Relaxed structures: HfNiGe2

Films of HfNiGe2 with (100) faces were cut to different thicknesses. Each has the bulk's composition, and bare surfaces. Indices refer to the conventional cell of the ordered crystal (Pmn21). The in-plane lattice was held at the bulk's, and all atoms relaxed.

HfNiGe2 (Pmn21), relaxed in PBEsol (GPAW):
{"group": "Pmn2_1", "cell": {"a": 3.886, "b": 5.974, "c": 5.41}, "sites": [["Ge", "2a", 0, 0.4131, 0.1304], ["Ge", "2a", 0, 0.8292, 0.3429], ["Hf", "2a", 0, 0.8546, 0.8472], ["Ni", "2a", 0, 0.3526, 0.6795]]}

The (100) surface of HfNiGe2 (Pmn21), 7.8 Å film, relaxed in PBEsol (GPAW):
16
Lattice="5.974 0 0 0 5.4099 0 0 0 18.8242" pbc="T T F"
Ge 4.591 2.068 6.318
Ge 2.393 0.567 6.391
Ni 2.541 3.447 6.649
Hf 5.084 4.785 6.725
Hf 0.624 1.878 8.315
Ge 1.186 4.509 8.345
Ni 3.815 0.943 8.464
Ge 3.746 3.443 8.62
Ge 2.228 0.738 10.204
Ni 2.159 3.648 10.36
Ge 4.788 1.804 10.479
Hf 5.35 4.583 10.509
Hf 0.89 2.08 12.099
Ni 3.433 0.742 12.175
Ge 3.581 3.272 12.433
Ge 1.383 4.773 12.506
